Relaxed structures: KC4N3

In KC4N3, a fraction x of the K atoms was replaced by Cs. Every composition used one cell of 16 atoms with 2 of these sites, and the atoms and the lattice relaxed.

KC4N3 (P-1), relaxed in r2SCAN (our DFT code):
{"group": "P-1", "cell": {"a": 3.851, "b": 8.703, "c": 8.839, "alpha": 75.08, "beta": 87.42, "gamma": 89.96}, "sites": [["C", "2i", 0.3344, 0.0329, 0.8007], ["C", "2i", 0.3346, 0.3121, 0.8029], ["C", "2i", 0.4185, 0.1922, 0.7294], ["C", "2i", 0.4259, 0.7672, 0.4218], ["K", "2i", 0.2184, 0.3258, 0.1996], ["N", "2i", 0.2666, 0.415, 0.8607], ["N", "2i", 0.2678, 0.8992, 0.8553], ["N", "2i", 0.2962, 0.734, 0.5475]]}

KC4N3 (P-1), relaxed in PBEsol (our DFT code):
{"group": "P-1", "cell": {"a": 3.894, "b": 8.673, "c": 9.179, "alpha": 75.05, "beta": 83.86, "gamma": 88.88}, "sites": [["C", "2i", 0.3324, 0.0351, 0.7806], ["C", "2i", 0.3384, 0.3094, 0.8021], ["C", "2i", 0.4041, 0.1977, 0.717], ["C", "2i", 0.4598, 0.7511, 0.4354], ["K", "2i", 0.2013, 0.3343, 0.1963], ["N", "2i", 0.2756, 0.8985, 0.8294], ["N", "2i", 0.2852, 0.4057, 0.8706], ["N", "2i", 0.346, 0.7098, 0.5627]]}

CsKC8N6 (Cm), relaxed in PBEsol (our DFT code) (doubtful: two programs disagree under PBEsol):
{"group": "Cm", "cell": {"a": 11.503, "b": 14.461, "c": 4.127, "beta": 103.21}, "sites": [["C", "4b", 0.0036, 0.206, 0.9944], ["C", "4b", 0.1101, 0.156, 0.0371], ["C", "4b", 0.3996, 0.3398, 0.0289], ["C", "4b", 0.4994, 0.2, 0.9129], ["Cs", "2a", 0.1641, 0.5, 0.4584], ["K", "2a", 0.298, 0, 0.6417], ["N", "4b", 0.1978, 0.1121, 0.0741], ["N", "4b", 0.3137, 0.3791, 0.0578], ["N", "4b", 0.4949, 0.1213, 0.8448]]}

CsKC8N6 (Cm), relaxed in AM05 (SIESTA):
{"group": "Cm", "cell": {"a": 11.618, "b": 14.6, "c": 4.261, "beta": 103.14}, "sites": [["C", "4b", 0.0008, 0.1992, 0.0875], ["C", "4b", 0.1012, 0.3404, 0.9744], ["C", "4b", 0.3882, 0.1559, 0.959], ["C", "4b", 0.4961, 0.2061, 0.0051], ["Cs", "2a", 0.3351, 0.5, 0.546], ["K", "2a", 0.2042, 0, 0.3547], ["N", "4b", 0.0062, 0.1192, 0.1569], ["N", "4b", 0.1886, 0.3809, 0.9481], ["N", "4b", 0.2993, 0.111, 0.9187]]}

CsC4N3 (P-1), relaxed in PBEsol (our DFT code) (doubtful: two programs disagree under PBEsol):
{"group": "P-1", "cell": {"a": 4.448, "b": 9.016, "c": 10.037, "alpha": 102.41, "beta": 102.69, "gamma": 90.66}, "sites": [["C", "2i", 0.0345, 0.7418, 0.564], ["C", "2i", 0.1023, 0.7936, 0.71], ["C", "2i", 0.1254, 0.9504, 0.768], ["C", "2i", 0.1469, 0.6892, 0.7963], ["Cs", "2i", 0.3581, 0.671, 0.2028], ["N", "2i", 0.0223, 0.2998, 0.5581], ["N", "2i", 0.1437, 0.0819, 0.814], ["N", "2i", 0.1837, 0.6004, 0.8674]]}
